Relaxed structures: LiRuO3

In LiRuO3, one Li atom in 8 was replaced by Na, Mg or Ca. All runs used one cell of 40 atoms, in which the atoms and the lattice relaxed.

LiRuO3 (R-3c), relaxed in r2SCAN+SOC:
{"group": "R-3c", "cell": {"a": 5.064, "c": 12.989}, "sites": [["Li", "6a", 0, 0, 0.25], ["O", "18e", 0, 0.373, 0.25], ["Ru", "6b", 0, 0, 0]]}

LiRuO3 (R-3c), relaxed in HSE06:
{"group": "R-3c", "cell": {"a": 5.029, "c": 12.933}, "sites": [["Li", "6a", 0, 0, 0.25], ["O", "18e", 0, 0.3735, 0.25], ["Ru", "6b", 0, 0, 0]]}

Na substituting for Li in LiRuO3 (R-3c), 1 in 8, relaxed in r2SCAN (doubtful: the cell's symmetry or starting geometry may have kept it from a lower structure):
{"group": "R32", "cell": {"a": 10.202, "c": 12.982}, "sites": [["Li", "3a", 0, 0, 0], ["Li", "9d", 0, 0.5013, 0], ["Li", "9e", 0, 0.5013, 0.5], ["Na", "3b", 0, 0, 0.5], ["O", "9d", 0, 0.1853, 0], ["O", "9d", 0, 0.69, 0], ["O", "9e", 0, 0.3146, 0.5], ["O", "9e", 0, 0.7928, 0.5], ["O", "18f", 0.0197, 0.8564, 0.1688], ["O", "18f", 0.0199, 0.1662, 0.6624], ["Ru", "6c", 0, 0, 0.2517], ["Ru", "18f", 0.0032, 0.5018, 0.7509]]}

Na substituting for Li in LiRuO3 (R-3c), 1 in 8, relaxed in PBEsol (doubtful: the cell's symmetry or starting geometry may have kept it from a lower structure):
{"group": "R32", "cell": {"a": 10.194, "c": 12.93}, "sites": [["Li", "3a", 0, 0, 0], ["Li", "9d", 0, 0.5013, 0], ["Li", "9e", 0, 0.5013, 0.5], ["Na", "3b", 0, 0, 0.5], ["O", "9d", 0, 0.1856, 0], ["O", "9d", 0, 0.69, 0], ["O", "9e", 0, 0.3142, 0.5], ["O", "9e", 0, 0.7929, 0.5], ["O", "18f", 0.0201, 0.8566, 0.1685], ["O", "18f", 0.0204, 0.1664, 0.6629], ["Ru", "6c", 0, 0, 0.2516], ["Ru", "18f", 0.0032, 0.5017, 0.7508]]}

Na substituting for Li in LiRuO3 (R-3c), 1 in 8, relaxed in r2SCAN+SOC (doubtful: the cell's symmetry or starting geometry may have kept it from a lower structure):
{"group": "R32", "cell": {"a": 10.204, "c": 12.984}, "sites": [["Li", "3a", 0, 0, 0], ["Li", "9d", 0, 0.5014, 0], ["Li", "9e", 0, 0.5013, 0.5], ["Na", "3b", 0, 0, 0.5], ["O", "9d", 0, 0.1854, 0], ["O", "9d", 0, 0.69, 0], ["O", "9e", 0, 0.3145, 0.5], ["O", "9e", 0, 0.7929, 0.5], ["O", "18f", 0.0197, 0.8564, 0.1688], ["O", "18f", 0.0199, 0.1662, 0.6625], ["Ru", "6c", 0, 0, 0.2518], ["Ru", "18f", 0.0033, 0.5018, 0.7509]]}

Na substituting for Li in LiRuO3 (R-3c), 1 in 8, relaxed in HSE06 (doubtful: the cell's symmetry or starting geometry may have kept it from a lower structure):
{"group": "R32", "cell": {"a": 10.131, "c": 12.946}, "sites": [["Li", "3a", 0, 0, 0], ["Li", "9d", 0, 0.5009, 0], ["Li", "9e", 0, 0.4998, 0.5], ["Na", "3b", 0, 0, 0.5], ["O", "9d", 0, 0.1867, 0], ["O", "9d", 0, 0.6907, 0], ["O", "9e", 0, 0.3132, 0.5], ["O", "9e", 0, 0.7912, 0.5], ["O", "18f", 0.0195, 0.8565, 0.1689], ["O", "18f", 0.0197, 0.1657, 0.6623], ["Ru", "6c", 0, 0, 0.2516], ["Ru", "18f", 0.003, 0.5024, 0.7511]]}

Mg substituting for Li in LiRuO3 (R-3c), 1 in 8, relaxed in r2SCAN (doubtful: the cell's symmetry or starting geometry may have kept it from a lower structure):
{"group": "R32", "cell": {"a": 10.178, "c": 12.984}, "sites": [["Li", "3a", 0, 0, 0], ["Li", "9d", 0, 0.5004, 0], ["Li", "9e", 0, 0.5003, 0.5], ["Mg", "3b", 0, 0, 0.5], ["O", "9d", 0, 0.1851, 0], ["O", "9d", 0, 0.688, 0], ["O", "9e", 0, 0.3141, 0.5], ["O", "9e", 0, 0.8108, 0.5], ["O", "18f", 0.0185, 0.8539, 0.1676], ["O", "18f", 0.0201, 0.1659, 0.6634], ["Ru", "6c", 0, 0, 0.2518], ["Ru", "18f", 0.0056, 0.5024, 0.7501]]}

Mg substituting for Li in LiRuO3 (R-3c), 1 in 8, relaxed in PBEsol (doubtful: the cell's symmetry or starting geometry may have kept it from a lower structure):
{"group": "R32", "cell": {"a": 10.172, "c": 12.92}, "sites": [["Li", "3a", 0, 0, 0], ["Li", "9d", 0, 0.5006, 0], ["Li", "9e", 0, 0.5005, 0.5], ["Mg", "3b", 0, 0, 0.5], ["O", "9d", 0, 0.1853, 0], ["O", "9d", 0, 0.6884, 0], ["O", "9e", 0, 0.314, 0.5], ["O", "9e", 0, 0.8101, 0.5], ["O", "18f", 0.0189, 0.8542, 0.1678], ["O", "18f", 0.0202, 0.1659, 0.6631], ["Ru", "6c", 0, 0, 0.2519], ["Ru", "18f", 0.0054, 0.5022, 0.7501]]}

Mg substituting for Li in LiRuO3 (R-3c), 1 in 8, relaxed in r2SCAN+SOC (doubtful: the cell's symmetry or starting geometry may have kept it from a lower structure):
{"group": "R32", "cell": {"a": 10.18, "c": 12.987}, "sites": [["Li", "3a", 0, 0, 0], ["Li", "9d", 0, 0.5004, 0], ["Li", "9e", 0, 0.5003, 0.5], ["Mg", "3b", 0, 0, 0.5], ["O", "9d", 0, 0.1851, 0], ["O", "9d", 0, 0.688, 0], ["O", "9e", 0, 0.3141, 0.5], ["O", "9e", 0, 0.8107, 0.5], ["O", "18f", 0.0185, 0.8539, 0.1676], ["O", "18f", 0.0201, 0.1659, 0.6634], ["Ru", "6c", 0, 0, 0.2518], ["Ru", "18f", 0.0056, 0.5024, 0.7501]]}

Mg substituting for Li in LiRuO3 (R-3c), 1 in 8, relaxed in HSE06 (doubtful: the cell's symmetry or starting geometry may have kept it from a lower structure):
{"group": "R32", "cell": {"a": 10.111, "c": 12.943}, "sites": [["Li", "3a", 0, 0, 0], ["Li", "9d", 0, 0.5004, 0], ["Li", "9e", 0, 0.5001, 0.5], ["Mg", "3b", 0, 0, 0.5], ["O", "9d", 0, 0.1855, 0], ["O", "9d", 0, 0.6884, 0], ["O", "9e", 0, 0.3134, 0.5], ["O", "9e", 0, 0.8102, 0.5], ["O", "18f", 0.0187, 0.8545, 0.167], ["O", "18f", 0.021, 0.1664, 0.6646], ["Ru", "6c", 0, 0, 0.2513], ["Ru", "18f", 0.0058, 0.5023, 0.7498]]}

Ca substituting for Li in LiRuO3 (R-3c), 1 in 8, relaxed in r2SCAN (doubtful: the cell's symmetry or starting geometry may have kept it from a lower structure):
{"group": "R32", "cell": {"a": 10.259, "c": 12.996}, "sites": [["Ca", "3b", 0, 0, 0.5], ["Li", "3a", 0, 0, 0], ["Li", "9d", 0, 0.5013, 0], ["Li", "9e", 0, 0.5012, 0.5], ["O", "9d", 0, 0.1842, 0], ["O", "9d", 0, 0.6913, 0], ["O", "9e", 0, 0.3144, 0.5], ["O", "9e", 0, 0.7888, 0.5], ["O", "18f", 0.0184, 0.8571, 0.1693], ["O", "18f", 0.02, 0.1646, 0.6588], ["Ru", "6c", 0, 0, 0.253], ["Ru", "18f", 0.0088, 0.5047, 0.7513]]}

Ca substituting for Li in LiRuO3 (R-3c), 1 in 8, relaxed in PBEsol (doubtful: the cell's symmetry or starting geometry may have kept it from a lower structure):
{"group": "R32", "cell": {"a": 10.245, "c": 12.935}, "sites": [["Ca", "3b", 0, 0, 0.5], ["Li", "3a", 0, 0, 0], ["Li", "9d", 0, 0.5014, 0], ["Li", "9e", 0, 0.5014, 0.5], ["O", "9d", 0, 0.1845, 0], ["O", "9d", 0, 0.6913, 0], ["O", "9e", 0, 0.3143, 0.5], ["O", "9e", 0, 0.7895, 0.5], ["O", "18f", 0.0188, 0.8573, 0.1693], ["O", "18f", 0.02, 0.1646, 0.6589], ["Ru", "6c", 0, 0, 0.2529], ["Ru", "18f", 0.0083, 0.5042, 0.7512]]}

Ca substituting for Li in LiRuO3 (R-3c), 1 in 8, relaxed in r2SCAN+SOC (doubtful: the cell's symmetry or starting geometry may have kept it from a lower structure):
{"group": "R32", "cell": {"a": 10.26, "c": 12.999}, "sites": [["Ca", "3b", 0, 0, 0.5], ["Li", "3a", 0, 0, 0], ["Li", "9d", 0, 0.5013, 0], ["Li", "9e", 0, 0.5012, 0.5], ["O", "9d", 0, 0.1843, 0], ["O", "9d", 0, 0.6914, 0], ["O", "9e", 0, 0.3144, 0.5], ["O", "9e", 0, 0.7889, 0.5], ["O", "18f", 0.0183, 0.8571, 0.1693], ["O", "18f", 0.02, 0.1646, 0.6588], ["Ru", "6c", 0, 0, 0.253], ["Ru", "18f", 0.0088, 0.5047, 0.7513]]}

Ca substituting for Li in LiRuO3 (R-3c), 1 in 8, relaxed in HSE06 (doubtful: the cell's symmetry or starting geometry may have kept it from a lower structure):
{"group": "R32", "cell": {"a": 10.189, "c": 12.962}, "sites": [["Ca", "3b", 0, 0, 0.5], ["Li", "3a", 0, 0, 0], ["Li", "9d", 0, 0.5005, 0], ["Li", "9e", 0, 0.4997, 0.5], ["O", "9d", 0, 0.1862, 0], ["O", "9d", 0, 0.6927, 0], ["O", "9e", 0, 0.3136, 0.5], ["O", "9e", 0, 0.7875, 0.5], ["O", "18f", 0.0178, 0.8571, 0.1692], ["O", "18f", 0.0204, 0.1644, 0.659], ["Ru", "6c", 0, 0, 0.2527], ["Ru", "18f", 0.0091, 0.5054, 0.7515]]}
